Relaxed structures: YIr4Ga6

The outermost plane of Ga on both faces of a (001) film of YIr4Ga6 was replaced by Al, Ge or Cd. The film has 22 atoms in its cell. They relaxed, at the in-plane lattice that an earlier step gave it.

A (001) film of YIr4Ga6, about 9 Å thick (on the ordered crystal's own axes), relaxed in PBEsol:
22
Lattice="6.4946 0 0 0 6.4946 0 0 0 21.3663" pbc="T T F"
Ga 0.991 0.991 6.604
Ga 5.504 5.504 6.604
Ir 5.181 1.314 7.652
Ir 1.314 5.181 7.652
Ga 3.247 0 8.459
Ga 0 3.247 8.459
Y 3.247 3.247 8.572
Ir 1.092 1.092 9.15
Ir 5.403 5.403 9.15
Ga 5.284 1.21 10.221
Ga 1.21 5.284 10.221
Ga 2.037 2.037 11.145
Ga 4.458 4.458 11.145
Ir 4.339 2.155 12.216
Ir 2.155 4.339 12.216
Y 0 0 12.795
Ga 3.247 0 12.908
Ga 0 3.247 12.908
Ir 1.934 1.934 13.714
Ir 4.561 4.561 13.714
Ga 4.238 2.257 14.762
Ga 2.257 4.238 14.762

A (001) film of YIr4Ga6, about 9 Å thick (on the ordered crystal's own axes), relaxed in r2SCAN:
22
Lattice="6.4946 0 0 0 6.4946 0 0 0 21.3663" pbc="T T F"
Ga 0.987 0.987 6.592
Ga 5.507 5.507 6.592
Ir 5.185 1.309 7.641
Ir 1.309 5.185 7.641
Ga 3.247 0 8.436
Ga 0 3.247 8.436
Y 3.247 3.247 8.541
Ir 1.11 1.11 9.146
Ir 5.385 5.385 9.146
Ga 5.299 1.196 10.217
Ga 1.196 5.299 10.217
Ga 2.052 2.052 11.15
Ga 4.443 4.443 11.15
Ir 4.357 2.137 12.22
Ir 2.137 4.357 12.22
Y 0 0 12.825
Ga 3.247 0 12.93
Ga 0 3.247 12.93
Ir 1.938 1.938 13.725
Ir 4.557 4.557 13.725
Ga 4.235 2.26 14.774
Ga 2.26 4.235 14.774

A (001) film of YIr4Ga6, about 9 Å thick (on the ordered crystal's own axes), with Al for the outermost Ga, relaxed in PBEsol:
22
Lattice="6.4946 0 0 0 6.4946 0 0 0 21.1614" pbc="T T F"
Al 0.981 0.981 6.565
Al 5.514 5.514 6.565
Ir 5.191 1.304 7.523
Ir 1.304 5.191 7.523
Ga 3.247 0 8.303
Ga 0 3.247 8.303
Y 3.247 3.247 8.502
Ir 1.096 1.096 9.046
Ir 5.399 5.399 9.046
Ga 5.277 1.218 10.103
Ga 1.218 5.277 10.103
Ga 2.03 2.03 11.058
Ga 4.465 4.465 11.058
Ir 4.343 2.151 12.115
Ir 2.151 4.343 12.115
Y 0 0 12.66
Ga 3.247 0 12.858
Ga 0 3.247 12.858
Ir 1.943 1.943 13.638
Ir 4.551 4.551 13.638
Al 4.228 2.266 14.597
Al 2.266 4.228 14.597

A (001) film of YIr4Ga6, about 9 Å thick (on the ordered crystal's own axes), with Al for the outermost Ga, relaxed in r2SCAN:
22
Lattice="6.4946 0 0 0 6.4946 0 0 0 21.1614" pbc="T T F"
Al 0.972 0.972 6.557
Al 5.523 5.523 6.557
Ir 5.196 1.299 7.512
Ir 1.299 5.196 7.512
Ga 3.247 0 8.265
Ga 0 3.247 8.265
Y 3.247 3.247 8.484
Ir 1.117 1.117 9.041
Ir 5.378 5.378 9.041
Ga 5.291 1.204 10.095
Ga 1.204 5.291 10.095
Ga 2.043 2.043 11.067
Ga 4.451 4.451 11.067
Ir 4.364 2.13 12.12
Ir 2.13 4.364 12.12
Y 0 0 12.677
Ga 3.247 0 12.897
Ga 0 3.247 12.897
Ir 1.949 1.949 13.649
Ir 4.546 4.546 13.649
Al 4.219 2.276 14.604
Al 2.276 4.219 14.604

A (001) film of YIr4Ga6, about 9 Å thick (on the ordered crystal's own axes), with Ge for the outermost Ga, relaxed in PBEsol:
22
Lattice="6.4946 0 0 0 6.4946 0 0 0 21.1614" pbc="T T F"
Ge 0.976 0.976 6.456
Ge 5.518 5.518 6.456
Ir 5.216 1.278 7.6
Ir 1.278 5.216 7.6
Ga 3.247 0 8.361
Ga 0 3.247 8.361
Y 3.247 3.247 8.43
Ir 1.101 1.101 9.02
Ir 5.394 5.394 9.02
Ga 5.283 1.212 10.128
Ga 1.212 5.283 10.128
Ga 2.036 2.036 11.033
Ga 4.459 4.459 11.033
Ir 4.348 2.147 12.142
Ir 2.147 4.348 12.142
Y 0 0 12.732
Ga 3.247 0 12.8
Ga 0 3.247 12.8
Ir 1.969 1.969 13.562
Ir 4.525 4.525 13.562
Ge 4.224 2.271 14.705
Ge 2.271 4.224 14.705

A (001) film of YIr4Ga6, about 9 Å thick (on the ordered crystal's own axes), with Ge for the outermost Ga, relaxed in r2SCAN:
22
Lattice="6.4946 0 0 0 6.4946 0 0 0 21.1614" pbc="T T F"
Ge 0.971 0.971 6.427
Ge 5.523 5.523 6.427
Ir 5.231 1.264 7.597
Ir 1.264 5.231 7.597
Ga 3.247 0 8.352
Ga 0 3.247 8.352
Y 3.247 3.247 8.371
Ir 1.129 1.129 9.01
Ir 5.366 5.366 9.01
Ga 5.305 1.189 10.126
Ga 1.189 5.305 10.126
Ga 2.058 2.058 11.035
Ga 4.437 4.437 11.035
Ir 4.376 2.119 12.151
Ir 2.119 4.376 12.151
Y 0 0 12.791
Ga 3.247 0 12.809
Ga 0 3.247 12.809
Ir 1.983 1.983 13.565
Ir 4.511 4.511 13.565
Ge 4.218 2.276 14.735
Ge 2.276 4.218 14.735

A (001) film of YIr4Ga6, about 9 Å thick (on the ordered crystal's own axes), with Cd for the outermost Ga, relaxed in PBEsol:
22
Lattice="6.4946 0 0 0 6.4946 0 0 0 21.1614" pbc="T T F"
Cd 1.144 1.144 6.278
Cd 5.351 5.351 6.278
Ir 5.163 1.332 7.579
Ir 1.332 5.163 7.579
Ga 3.247 0 8.366
Ga 0 3.247 8.366
Y 3.247 3.247 8.544
Ir 1.062 1.062 9.06
Ir 5.433 5.433 9.06
Ga 5.244 1.251 10.113
Ga 1.251 5.244 10.113
Ga 1.997 1.997 11.048
Ga 4.498 4.498 11.048
Ir 4.309 2.185 12.101
Ir 2.185 4.309 12.101
Y 0 0 12.618
Ga 3.247 0 12.795
Ga 0 3.247 12.795
Ir 1.915 1.915 13.583
Ir 4.579 4.579 13.583
Cd 4.391 2.103 14.884
Cd 2.103 4.391 14.884

A (001) film of YIr4Ga6, about 9 Å thick (on the ordered crystal's own axes), with Cd for the outermost Ga, relaxed in r2SCAN:
22
Lattice="6.4946 0 0 0 6.4946 0 0 0 21.1614" pbc="T T F"
Cd 1.124 1.124 6.227
Cd 5.371 5.371 6.227
Ir 5.158 1.337 7.565
Ir 1.337 5.158 7.565
Ga 3.247 0 8.344
Ga 0 3.247 8.344
Y 3.247 3.247 8.518
Ir 1.079 1.079 9.057
Ir 5.416 5.416 9.057
Ga 5.256 1.239 10.106
Ga 1.239 5.256 10.106
Ga 2.008 2.008 11.055
Ga 4.486 4.486 11.055
Ir 4.326 2.169 12.105
Ir 2.169 4.326 12.105
Y 0 0 12.643
Ga 3.247 0 12.818
Ga 0 3.247 12.818
Ir 1.911 1.911 13.596
Ir 4.584 4.584 13.596
Cd 4.371 2.124 14.934
Cd 2.124 4.371 14.934
